Relaxed structures: Ga2AlAs2Sb

In Ga2AlAs2Sb, every Sb atom was replaced by P or Bi. Each began in the structure of Ga2AlAs2Sb, and the atoms and the lattice relaxed within its symmetry.

Ga2AlAs2Sb (P3m1), relaxed in r2SCAN (VASP):
{"group": "P3m1", "cell": {"a": 4.114, "c": 20.371}, "sites": [["Al", "1a", 0, 0, 0.1806], ["Al", "1a", 0, 0, 0.4997], ["As", "1a", 0, 0, 0.3014], ["As", "1a", 0, 0, 0.6211], ["As", "1c", "2/3", "1/3", 0.4618], ["As", "1c", "2/3", "1/3", 0.7817], ["Ga", "1a", 0, 0, 0.8203], ["Ga", "1c", "2/3", "1/3", 0.0002], ["Ga", "1c", "2/3", "1/3", 0.3405], ["Ga", "1c", "2/3", "1/3", 0.6601], ["Sb", "1a", 0, 0, 0.951], ["Sb", "1c", "2/3", "1/3", 0.1294]]}

Ga2AlAs2Sb (P3m1), relaxed in PBEsol (VASP):
{"group": "P3m1", "cell": {"a": 4.109, "c": 20.325}, "sites": [["Al", "1a", 0, 0, 0.1808], ["Al", "1a", 0, 0, 0.5001], ["As", "1a", 0, 0, 0.302], ["As", "1a", 0, 0, 0.6218], ["As", "1c", "2/3", "1/3", 0.4621], ["As", "1c", "2/3", "1/3", 0.782], ["Ga", "1a", 0, 0, 0.8193], ["Ga", "1c", "2/3", "1/3", 0.3407], ["Ga", "1c", "2/3", "1/3", 0.6602], ["Ga", "1c", "2/3", "1/3", 0.9998], ["Sb", "1a", 0, 0, 0.9502], ["Sb", "1c", "2/3", "1/3", 0.1289]]}

Ga2AlAs2Sb (P3m1), relaxed in WC (GPAW):
{"group": "P3m1", "cell": {"a": 4.117, "c": 20.351}, "sites": [["Al", "1a", 0, 0, 0.1802], ["Al", "1a", 0, 0, 0.4999], ["As", "1a", 0, 0, 0.3013], ["As", "1a", 0, 0, 0.6215], ["As", "1c", "2/3", "1/3", 0.4622], ["As", "1c", "2/3", "1/3", 0.7823], ["Ga", "1a", 0, 0, 0.8199], ["Ga", "1c", "2/3", "1/3", 0.0002], ["Ga", "1c", "2/3", "1/3", 0.3405], ["Ga", "1c", "2/3", "1/3", 0.6602], ["Sb", "1a", 0, 0, 0.9506], ["Sb", "1c", "2/3", "1/3", 0.1292]]}

Ga2AlAs2Sb (P3m1), relaxed in GAM (VASP):
{"group": "P3m1", "cell": {"a": 4.217, "c": 20.884}, "sites": [["Al", "1a", 0, 0, 0.1802], ["Al", "1a", 0, 0, 0.4995], ["As", "1a", 0, 0, 0.3002], ["As", "1a", 0, 0, 0.6198], ["As", "1c", "2/3", "1/3", 0.4617], ["As", "1c", "2/3", "1/3", 0.7815], ["Ga", "1a", 0, 0, 0.8209], ["Ga", "1c", "2/3", "1/3", 0.0011], ["Ga", "1c", "2/3", "1/3", 0.3401], ["Ga", "1c", "2/3", "1/3", 0.6596], ["Sb", "1a", 0, 0, 0.9521], ["Sb", "1c", "2/3", "1/3", 0.1312]]}

Ga2AlAs2Sb (P3m1), relaxed in M06-SX (VASP):
{"group": "P3m1", "cell": {"a": 4.092, "c": 20.282}, "sites": [["Al", "1a", 0, 0, 0.1802], ["Al", "1a", 0, 0, 0.4998], ["As", "1a", 0, 0, 0.3012], ["As", "1a", 0, 0, 0.621], ["As", "1c", "2/3", "1/3", 0.462], ["As", "1c", "2/3", "1/3", 0.7817], ["Ga", "1a", 0, 0, 0.8204], ["Ga", "1c", "2/3", "1/3", 0], ["Ga", "1c", "2/3", "1/3", 0.3407], ["Ga", "1c", "2/3", "1/3", 0.6604], ["Sb", "1a", 0, 0, 0.9509], ["Sb", "1c", "2/3", "1/3", 0.1296]]}

Ga2AlAs2Sb (P3m1), relaxed in HSE06 (VASP):
{"group": "P3m1", "cell": {"a": 4.116, "c": 20.351}, "sites": [["Al", "1a", 0, 0, 0.1795], ["Al", "1a", 0, 0, 0.4998], ["As", "1a", 0, 0, 0.3008], ["As", "1a", 0, 0, 0.6213], ["As", "1c", "2/3", "1/3", 0.4618], ["As", "1c", "2/3", "1/3", 0.7821], ["Ga", "1a", 0, 0, 0.8209], ["Ga", "1c", "2/3", "1/3", 0.3402], ["Ga", "1c", "2/3", "1/3", 0.6606], ["Ga", "1c", "2/3", "1/3", 0.9999], ["Sb", "1a", 0, 0, 0.9514], ["Sb", "1c", "2/3", "1/3", 0.1295]]}

Ga2AlAs2P (P3m1), relaxed in r2SCAN (VASP):
{"group": "P3m1", "cell": {"a": 3.947, "c": 19.523}, "sites": [["Al", "1a", 0, 0, 0.1603], ["Al", "1a", 0, 0, 0.4997], ["As", "1a", 0, 0, 0.2866], ["As", "1a", 0, 0, 0.6259], ["As", "1c", "2/3", "1/3", 0.4565], ["As", "1c", "2/3", "1/3", 0.7957], ["Ga", "1a", 0, 0, 0.8394], ["Ga", "1c", "2/3", "1/3", 0.0001], ["Ga", "1c", "2/3", "1/3", 0.3307], ["Ga", "1c", "2/3", "1/3", 0.6699], ["P", "1a", 0, 0, 0.9609], ["P", "1c", "2/3", "1/3", 0.1221]]}

Ga2AlAs2P (P3m1), relaxed in PBEsol (VASP):
{"group": "P3m1", "cell": {"a": 3.943, "c": 19.501}, "sites": [["Al", "1a", 0, 0, 0.1599], ["Al", "1a", 0, 0, 0.4998], ["As", "1a", 0, 0, 0.2864], ["As", "1a", 0, 0, 0.6263], ["As", "1c", "2/3", "1/3", 0.4562], ["As", "1c", "2/3", "1/3", 0.796], ["Ga", "1a", 0, 0, 0.8398], ["Ga", "1c", "2/3", "1/3", 0.3304], ["Ga", "1c", "2/3", "1/3", 0.6703], ["Ga", "1c", "2/3", "1/3", 0.9999], ["P", "1a", 0, 0, 0.9611], ["P", "1c", "2/3", "1/3", 0.1217]]}

Ga2AlAs2P (P3m1), relaxed in WC (GPAW):
{"group": "P3m1", "cell": {"a": 3.959, "c": 19.578}, "sites": [["Al", "1a", 0, 0, 0.1602], ["Al", "1a", 0, 0, 0.4995], ["As", "1a", 0, 0, 0.2863], ["As", "1a", 0, 0, 0.6256], ["As", "1c", "2/3", "1/3", 0.4565], ["As", "1c", "2/3", "1/3", 0.7956], ["Ga", "1a", 0, 0, 0.8394], ["Ga", "1c", "2/3", "1/3", 0.0005], ["Ga", "1c", "2/3", "1/3", 0.3306], ["Ga", "1c", "2/3", "1/3", 0.6697], ["P", "1a", 0, 0, 0.9613], ["P", "1c", "2/3", "1/3", 0.1227]]}

Ga2AlAs2P (P3m1), relaxed in GAM (VASP):
{"group": "P3m1", "cell": {"a": 4.016, "c": 19.883}, "sites": [["Al", "1a", 0, 0, 0.1583], ["Al", "1a", 0, 0, 0.4993], ["As", "1a", 0, 0, 0.2843], ["As", "1a", 0, 0, 0.6254], ["As", "1c", "2/3", "1/3", 0.4563], ["As", "1c", "2/3", "1/3", 0.7972], ["Ga", "1a", 0, 0, 0.8418], ["Ga", "1c", "2/3", "1/3", 0.0012], ["Ga", "1c", "2/3", "1/3", 0.3291], ["Ga", "1c", "2/3", "1/3", 0.6703], ["P", "1a", 0, 0, 0.9625], ["P", "1c", "2/3", "1/3", 0.1223]]}

Ga2AlAs2P (P3m1), relaxed in M06-SX (VASP):
{"group": "P3m1", "cell": {"a": 3.931, "c": 19.451}, "sites": [["Al", "1a", 0, 0, 0.1604], ["Al", "1a", 0, 0, 0.4996], ["As", "1a", 0, 0, 0.2865], ["As", "1a", 0, 0, 0.6256], ["As", "1c", "2/3", "1/3", 0.4565], ["As", "1c", "2/3", "1/3", 0.7956], ["Ga", "1a", 0, 0, 0.8395], ["Ga", "1c", "2/3", "1/3", 0.0004], ["Ga", "1c", "2/3", "1/3", 0.3306], ["Ga", "1c", "2/3", "1/3", 0.6697], ["P", "1a", 0, 0, 0.9612], ["P", "1c", "2/3", "1/3", 0.1224]]}

Ga2AlAs2P (P3m1), relaxed in HSE06 (VASP):
{"group": "P3m1", "cell": {"a": 3.95, "c": 19.52}, "sites": [["Al", "1a", 0, 0, 0.1603], ["Al", "1a", 0, 0, 0.4996], ["As", "1a", 0, 0, 0.2867], ["As", "1a", 0, 0, 0.6259], ["As", "1c", "2/3", "1/3", 0.4566], ["As", "1c", "2/3", "1/3", 0.7957], ["Ga", "1a", 0, 0, 0.8393], ["Ga", "1c", "2/3", "1/3", 0.0002], ["Ga", "1c", "2/3", "1/3", 0.3305], ["Ga", "1c", "2/3", "1/3", 0.6696], ["P", "1a", 0, 0, 0.9612], ["P", "1c", "2/3", "1/3", 0.1224]]}

Ga2AlAs2Bi (P3m1), relaxed in PBEsol (VASP):
{"group": "P3m1", "cell": {"a": 4.15, "c": 20.61}, "sites": [["Al", "1a", 0, 0, 0.1869], ["Al", "1a", 0, 0, 0.4999], ["As", "1a", 0, 0, 0.3064], ["As", "1a", 0, 0, 0.6202], ["As", "1c", "2/3", "1/3", 0.4635], ["As", "1c", "2/3", "1/3", 0.7777], ["Bi", "1a", 0, 0, 0.9469], ["Bi", "1c", "2/3", "1/3", 0.1315], ["Ga", "1a", 0, 0, 0.8135], ["Ga", "1c", "2/3", "1/3", 0.0008], ["Ga", "1c", "2/3", "1/3", 0.3436], ["Ga", "1c", "2/3", "1/3", 0.6571]]}

Ga2AlAs2Bi (P3m1), relaxed in WC (GPAW):
{"group": "P3m1", "cell": {"a": 4.158, "c": 20.634}, "sites": [["Al", "1a", 0, 0, 0.1863], ["Al", "1a", 0, 0, 0.4999], ["As", "1a", 0, 0, 0.3057], ["As", "1a", 0, 0, 0.62], ["As", "1c", "2/3", "1/3", 0.4636], ["As", "1c", "2/3", "1/3", 0.7781], ["Bi", "1a", 0, 0, 0.9473], ["Bi", "1c", "2/3", "1/3", 0.1314], ["Ga", "1a", 0, 0, 0.8143], ["Ga", "1c", "2/3", "1/3", 0.0008], ["Ga", "1c", "2/3", "1/3", 0.3434], ["Ga", "1c", "2/3", "1/3", 0.6572]]}

Ga2AlAs2Bi (P3m1), relaxed in GAM (VASP):
{"group": "P3m1", "cell": {"a": 4.281, "c": 21.295}, "sites": [["Al", "1a", 0, 0, 0.1887], ["Al", "1a", 0, 0, 0.5], ["As", "1a", 0, 0, 0.3063], ["As", "1a", 0, 0, 0.618], ["As", "1c", "2/3", "1/3", 0.464], ["As", "1c", "2/3", "1/3", 0.7758], ["Bi", "1a", 0, 0, 0.9473], ["Bi", "1c", "2/3", "1/3", 0.1342], ["Ga", "1a", 0, 0, 0.8123], ["Ga", "1c", "2/3", "1/3", 0.0014], ["Ga", "1c", "2/3", "1/3", 0.3446], ["Ga", "1c", "2/3", "1/3", 0.6555]]}

Ga2AlAs2Bi (P3m1), held on the lattice of Ga2AlAs2Sb, relaxed in r2SCAN (VASP):
{"group": "P3m1", "cell": {"a": 4.114, "c": 20.371}, "sites": [["Al", "1a", 0, 0, 0.1861], ["Al", "1a", 0, 0, 0.5], ["As", "1a", 0, 0, 0.3056], ["As", "1a", 0, 0, 0.6202], ["As", "1c", "2/3", "1/3", 0.4636], ["As", "1c", "2/3", "1/3", 0.7782], ["Bi", "1a", 0, 0, 0.9472], ["Bi", "1c", "2/3", "1/3", 0.1315], ["Ga", "1a", 0, 0, 0.814], ["Ga", "1c", "2/3", "1/3", 0.0008], ["Ga", "1c", "2/3", "1/3", 0.3434], ["Ga", "1c", "2/3", "1/3", 0.6575]]}

Ga2AlAs2Bi (P3m1), held on the lattice of Ga2AlAs2Sb, relaxed in PBEsol (VASP):
{"group": "P3m1", "cell": {"a": 4.109, "c": 20.325}, "sites": [["Al", "1a", 0, 0, 0.1866], ["Al", "1a", 0, 0, 0.4999], ["As", "1a", 0, 0, 0.3065], ["As", "1a", 0, 0, 0.6205], ["As", "1c", "2/3", "1/3", 0.4637], ["As", "1c", "2/3", "1/3", 0.7781], ["Bi", "1a", 0, 0, 0.9467], ["Bi", "1c", "2/3", "1/3", 0.1312], ["Ga", "1a", 0, 0, 0.8135], ["Ga", "1c", "2/3", "1/3", 0.0006], ["Ga", "1c", "2/3", "1/3", 0.3435], ["Ga", "1c", "2/3", "1/3", 0.6572]]}

Ga2AlAs2Bi (P3m1), held on the lattice of Ga2AlAs2Sb, relaxed in WC (GPAW):
{"group": "P3m1", "cell": {"a": 4.117, "c": 20.351}, "sites": [["Al", "1a", 0, 0, 0.1861], ["Al", "1a", 0, 0, 0.4998], ["As", "1a", 0, 0, 0.3058], ["As", "1a", 0, 0, 0.6202], ["As", "1c", "2/3", "1/3", 0.4639], ["As", "1c", "2/3", "1/3", 0.7784], ["Bi", "1a", 0, 0, 0.947], ["Bi", "1c", "2/3", "1/3", 0.1312], ["Ga", "1a", 0, 0, 0.8142], ["Ga", "1c", "2/3", "1/3", 0.0006], ["Ga", "1c", "2/3", "1/3", 0.3433], ["Ga", "1c", "2/3", "1/3", 0.6573]]}

Ga2AlAs2Bi (P3m1), held on the lattice of Ga2AlAs2Sb, relaxed in GAM (VASP):
{"group": "P3m1", "cell": {"a": 4.217, "c": 20.885}, "sites": [["Al", "1a", 0, 0, 0.1882], ["Al", "1a", 0, 0, 0.4998], ["As", "1a", 0, 0, 0.3063], ["As", "1a", 0, 0, 0.6184], ["As", "1c", "2/3", "1/3", 0.4642], ["As", "1c", "2/3", "1/3", 0.7763], ["Bi", "1a", 0, 0, 0.9471], ["Bi", "1c", "2/3", "1/3", 0.1337], ["Ga", "1a", 0, 0, 0.8125], ["Ga", "1c", "2/3", "1/3", 0.0015], ["Ga", "1c", "2/3", "1/3", 0.3444], ["Ga", "1c", "2/3", "1/3", 0.6557]]}
